Relaxed structures: In2GaAlO6

One point defect at a time was put into In2GaAlO6: Ga vacancy; Ga-on-In antisite (site 1 of 2). The perfect cell has 40 atoms. Its lattice was held, and the atoms relaxed.

A neutral Ga-on-In antisite (site 1 of 2) in In2GaAlO6 (R3), 40-atom cell, relaxed in PBE (VASP):
{"group": "R3", "cell": {"a": 10.525, "c": 13.8}, "sites": [["Al", "3a", 0, 0, 0.6491], ["Al", "9b", 0.1686, 0.3379, 0.9828], ["Ga", "3a", 0, 0, 0.1458], ["Ga", "3a", 0, 0, 0.3548], ["Ga", "9b", 0.0052, 0.5025, 0.1436], ["In", "3a", 0, 0, 0.8672], ["In", "9b", 0.1666, 0.3346, 0.2004], ["In", "9b", 0.1666, 0.3335, 0.6966], ["O", "9b", 0.026, 0.6689, 0.5806], ["O", "9b", 0.0285, 0.1701, 0.5821], ["O", "9b", 0.0317, 0.3525, 0.0785], ["O", "9b", 0.0324, 0.8516, 0.0786], ["O", "9b", 0.1396, 0.4721, 0.5813], ["O", "9b", 0.1576, 0.0211, 0.2504], ["O", "9b", 0.1578, 0.1354, 0.7446], ["O", "9b", 0.1601, 0.6768, 0.0751]]}
